Cs3Bi3SeS5 (Cm)

Cs3Bi3SeS5 was modelled from CsBiSe2 (R3m) by replacing 83.3% of the Se by S in an ordered pattern.

We optimised the atoms and lattice with plane-wave r2SCAN in our DFT code, keeping the symmetry. We then ran the hybrid HSE06 (our DFT code) on the result. For comparison we relaxed it with PBEsol (our DFT code).

Computing times, on virtual CPUs of a shared AMD EPYC server
Method | k-points | One run
r2SCAN (our DFT code) | 4×4×3 | 92 s on 1 CPU
PBEsol (our DFT code) | 4×4×3 | 56 s on 1 CPU
r2SCAN+D4 (our DFT code) | 4×4×3 | 70 s on 1 CPU
OFR2 (VASP) | 4×4×3 | not given
HSE06 (our DFT code) | 3×3×2 | 61 s on 2 CPUs
One run is the wall time to compute the 12-atom cell from scratch, at fixed geometry with those k-points, plus any analysis of its bands, orbitals and charges, which differs between methods.

Spin-orbit coupling is left out of the properties listed below, though the crystal holds Bi. The formation energy's elemental references include the S8 molecule.

data_Cs3Bi3SeS5
_symmetry_space_group_name_H-M 'Cm'
_symmetry_Int_Tables_number 8
_cell_length_a 7.274
_cell_length_b 12.6
_cell_length_c 8.558
_cell_angle_alpha 90
_cell_angle_beta 106.47
_cell_angle_gamma 90
loop_
_atom_site_label
_atom_site_fract_x
_atom_site_fract_y
_atom_site_fract_z
S1 0.5668 0 0.6981
S2 0.0643 0.1652 0.694
S3 0.2734 0.1674 0.319
Se1 0.7675 0 0.305
Cs1 0.008 0 0.9975
Cs2 0.4944 0.1714 0.9962
Bi1 0.1659 0.3311 0.5071
Bi2 0.1752 0 0.5085

At 0 K, r2SCAN finds a vibration that is very soft or unstable, though PBEsol finds no imaginary vibration at the zone centre.

Band gap (eV): r2SCAN gives 1.46, HSE06 gives 1.78, PBEsol gives 1.10
Formation energy (eV/atom): r2SCAN gives −0.906, PBEsol gives −0.805
Volume per atom (Å³): r2SCAN gives 31.34, PBEsol gives 30.21
Bulk modulus (GPa): PBEsol gives 39
Harmonic-mean electron mass (m_e): r2SCAN gives 0.245
Mean electronic permittivity: r2SCAN gives 7.12

In r2SCAN the valence edge is mainly S p and Se p; the conduction edge is mainly Bi p.